Relaxed structures: K2AgP

In K2AgP, every Ag atom was replaced by Cu or Au. Each began in the structure of K2AgP, and the atoms and the lattice relaxed within its symmetry.

K2AgP (Cmcm), relaxed in PBEsol (VASP):
{"group": "Cmcm", "cell": {"a": 9.77, "b": 7.62, "c": 5.885}, "sites": [["Ag", "4b", 0, 0.5, 0], ["K", "8g", 0.1711, 0.1405, 0.75], ["P", "4c", 0, 0.2476, 0.25]]}

K2AgP (Cmcm), relaxed in LDA (Quantum ESPRESSO):
{"group": "Cmcm", "cell": {"a": 9.546, "b": 7.497, "c": 5.757}, "sites": [["Ag", "4b", 0, 0.5, 0], ["K", "8g", 0.1708, 0.1403, 0.75], ["P", "4c", 0, 0.2438, 0.25]]}

K2AgP (Cmcm), relaxed in rSCAN (VASP):
{"group": "Cmcm", "cell": {"a": 9.816, "b": 7.71, "c": 5.93}, "sites": [["Ag", "4b", 0, 0.5, 0], ["K", "8g", 0.1702, 0.1398, 0.75], ["P", "4c", 0, 0.2481, 0.25]]}

K2AgP (Cmcm), relaxed in WC (SIESTA):
{"group": "Cmcm", "cell": {"a": 9.765, "b": 7.641, "c": 5.908}, "sites": [["Ag", "4b", 0, 0.5, 0], ["K", "8g", 0.1719, 0.1412, 0.75], ["P", "4c", 0, 0.2441, 0.25]]}

K2CuP (Cmcm), relaxed in PBEsol (VASP):
{"group": "Cmcm", "cell": {"a": 9.783, "b": 7.341, "c": 5.667}, "sites": [["Cu", "4b", 0, 0.5, 0], ["K", "8g", 0.1687, 0.1448, 0.75], ["P", "4c", 0, 0.2666, 0.25]]}

K2CuP (Cmcm), relaxed in LDA (Quantum ESPRESSO):
{"group": "Cmcm", "cell": {"a": 9.553, "b": 7.213, "c": 5.52}, "sites": [["Cu", "4b", 0, 0.5, 0], ["K", "8g", 0.1686, 0.1433, 0.75], ["P", "4c", 0, 0.2629, 0.25]]}

K2CuP (Cmcm), relaxed in WC (SIESTA):
{"group": "Cmcm", "cell": {"a": 9.763, "b": 7.367, "c": 5.645}, "sites": [["Cu", "4b", 0, 0.5, 0], ["K", "8g", 0.1697, 0.1444, 0.75], ["P", "4c", 0, 0.263, 0.25]]}

K2AuP (Cmcm), relaxed in rSCAN (VASP):
{"group": "Cmcm", "cell": {"a": 9.769, "b": 7.397, "c": 6.196}, "sites": [["Au", "4b", 0, 0.5, 0], ["K", "8g", 0.1716, 0.1463, 0.75], ["P", "4c", 0, 0.2516, 0.25]]}

K2AuP (Cmcm), relaxed in WC (SIESTA):
{"group": "Cmcm", "cell": {"a": 9.729, "b": 7.353, "c": 6.131}, "sites": [["Au", "4b", 0, 0.5, 0], ["K", "8g", 0.1736, 0.1458, 0.75], ["P", "4c", 0, 0.2462, 0.25]]}

K2AuP (Cmcm), held on the lattice of K2AgP, relaxed in PBEsol (VASP):
{"group": "Cmcm", "cell": {"a": 9.77, "b": 7.62, "c": 5.885}, "sites": [["Au", "4b", 0, 0.5, 0], ["K", "8g", 0.1721, 0.1451, 0.75], ["P", "4c", 0, 0.251, 0.25]]}

K2AuP (Cmcm), held on the lattice of K2AgP, relaxed in LDA (Quantum ESPRESSO):
{"group": "Cmcm", "cell": {"a": 9.547, "b": 7.496, "c": 5.757}, "sites": [["Au", "4b", 0, 0.5, 0], ["K", "8g", 0.1718, 0.1445, 0.75], ["P", "4c", 0, 0.2457, 0.25]]}

K2AuP (Cmcm), held on the lattice of K2AgP, relaxed in WC (SIESTA):
{"group": "Cmcm", "cell": {"a": 9.765, "b": 7.64, "c": 5.908}, "sites": [["Au", "4b", 0, 0.5, 0], ["K", "8g", 0.1731, 0.1445, 0.75], ["P", "4c", 0, 0.2475, 0.25]]}
